Relaxed structures: MgV2O6

One point defect at a time was put into MgV2O6: O interstitial; Mg interstitial. The perfect cell has 27 atoms. Its lattice was held, and the atoms relaxed.

MgV2O6 (C2/m), relaxed in r2SCAN:
{"group": "C2/m", "cell": {"a": 9.758, "b": 3.443, "c": 7.018, "beta": 97.99}, "sites": [["Mg", "2a", 0, 0, 0], ["O", "4i", 0.1069, 0, 0.7722], ["O", "4i", 0.1191, 0.5, 0.1197], ["O", "4i", 0.218, 0, 0.3927], ["V", "4i", 0.245, 0.5, 0.309]]}

A neutral O interstitial in MgV2O6 (C2/m), 27-atom cell, relaxed in r2SCAN:
28
Lattice="-0.0572 -1.9235 6.7492 5.1431 4.8491 0.7205 -5.1864 4.816 0.6232" pbc="T T T"
Mg -1.771 4.803 0.704
O 3.408 5.752 1.646
O -3.441 5.734 1.677
O -0.119 5.758 1.685
O -1.77 3.326 2.082
O 1.642 3.387 2.077
V -1.759 1.734 2.394
V 1.659 1.812 2.474
O -0.008 8.218 2.739
O -0.052 1.32 2.946
V -0.026 6.641 3.117
O 1.672 6.131 3.609
O -1.78 6.285 3.675
O -1.779 1.574 4.493
O 1.629 1.661 4.527
V -0.058 1.145 5.042
O -0.016 6.555 5.164
O -0.024 -0.455 5.346
V -1.777 5.966 5.613
V 1.647 5.987 5.726
O -0.988 4.343 5.755
O -2.425 4.263 5.867
O 1.635 4.382 6.016
O 3.399 1.961 6.439
O -3.516 1.899 6.501
O -0.096 1.927 6.528
Mg -5.223 2.903 7.371
Mg 1.591 2.936 7.436

A neutral O interstitial in MgV2O6 (C2/m), 27-atom cell, relaxed in PBEsol:
28
Lattice="-0.0569 -1.9389 6.7174 5.1751 4.9122 0.7246 -5.2188 4.8789 0.6267" pbc="T T T"
Mg -1.787 4.85 0.72
O -3.453 5.759 1.716
O -0.14 5.783 1.722
O 3.428 5.767 1.678
O -1.787 3.32 2.035
O 1.634 3.394 2.014
V -1.772 1.735 2.394
V 1.666 1.83 2.471
O 0.013 8.289 2.681
O -0.051 1.364 2.947
V -0.024 6.723 3.117
O 1.677 6.226 3.612
O -1.792 6.435 3.682
O -1.792 1.552 4.454
O 1.638 1.656 4.502
V -0.057 1.169 5.011
O -0.013 6.645 5.142
O -0.014 -0.423 5.369
V -1.784 6.066 5.589
V 1.654 6.079 5.698
O -0.972 4.467 5.77
O -2.402 4.36 5.893
O 1.626 4.481 6.043
O -3.524 1.986 6.442
O 3.418 2.055 6.384
O -0.114 2.011 6.467
Mg -5.259 2.943 7.333
Mg 1.598 2.976 7.398

A neutral O interstitial in MgV2O6 (C2/m), 27-atom cell, relaxed in HSE06:
28
Lattice="-0.0563 -1.9386 6.6554 5.2204 4.9498 0.7297 -5.2645 4.9161 0.6309" pbc="T T T"
Mg -1.821 4.885 0.737
Mg 1.622 4.97 0.71
O 3.463 5.766 1.714
O -3.488 5.762 1.765
O -0.151 5.786 1.76
O -1.808 3.294 1.971
O 1.653 3.376 1.957
V -1.788 1.74 2.375
V 1.683 1.845 2.459
O 0.015 8.306 2.623
O -0.052 1.434 2.931
V -0.028 6.775 3.104
O 1.692 6.313 3.587
O -1.807 6.541 3.668
O -1.809 1.521 4.408
O 1.658 1.629 4.458
V -0.058 1.193 4.965
O -0.008 6.679 5.091
O -0.02 -0.368 5.37
V -1.794 6.134 5.551
O -0.981 4.557 5.735
V 1.672 6.139 5.654
O -2.379 4.433 5.917
O 1.645 4.571 6.047
O -3.559 2.053 6.344
O 3.475 2.103 6.296
O -0.114 2.08 6.37
Mg -5.302 2.982 7.276

A neutral Mg interstitial in MgV2O6 (C2/m), 27-atom cell, spin-polarized, relaxed in r2SCAN:
28
Lattice="-0.0572 -1.9235 6.7492 5.1431 4.8491 0.7205 -5.1864 4.816 0.6232" pbc="T T T"
Mg -0.073 0.154 0.025
Mg -1.669 4.986 0.684
O 0.012 5.858 1.636
O -3.478 5.608 1.7
O 3.365 5.872 1.667
O 1.694 3.583 2.063
O -1.628 3.523 2.151
V -1.654 1.845 2.422
V 1.691 2.017 2.501
Mg -3.48 3.954 2.722
O -0.177 8.362 2.844
O 0.008 1.306 2.955
V -0.148 6.682 3.11
O -1.819 6.129 3.609
O 1.668 6.728 3.693
O -1.749 1.52 4.445
O 1.673 1.819 4.519
V -0.018 1.218 5.007
O -0.087 6.352 5.128
O 0.099 -0.382 5.325
V -1.827 6.043 5.66
V 1.649 6.021 5.69
O 1.654 4.413 5.939
O -1.943 4.443 5.977
O -3.515 1.942 6.447
O -0.119 2.077 6.446
O 3.431 2.088 6.476
Mg 1.639 3.065 7.43

A neutral Mg interstitial in MgV2O6 (C2/m), 27-atom cell, spin-polarized, relaxed in PBEsol:
28
Lattice="-0.0569 -1.9389 6.7174 5.1751 4.9122 0.7246 -5.2188 4.8789 0.6267" pbc="T T T"
O -3.5 5.69 1.748
O 0.031 5.893 1.696
O 3.365 5.904 1.728
O 1.702 3.566 2.035
O -1.666 3.549 2.081
V -1.686 1.863 2.431
V 1.703 2.007 2.486
Mg -3.502 3.963 2.644
O -0.151 8.45 2.771
O -0.004 1.438 2.961
V -0.127 6.764 3.121
O -1.815 6.326 3.619
O 1.675 6.86 3.729
O -1.765 1.491 4.417
O 1.685 1.789 4.47
V -0.021 1.247 4.988
O -0.082 6.392 5.108
O 0.096 -0.353 5.339
V -1.834 6.137 5.647
V 1.659 6.118 5.695
O -1.948 4.536 5.996
O 1.662 4.513 5.99
O -3.533 2.051 6.426
O -0.094 2.171 6.403
O 3.426 2.182 6.436
Mg -0.15 -1.815 6.692
Mg -1.718 3.076 7.353
Mg 1.653 3.066 7.371
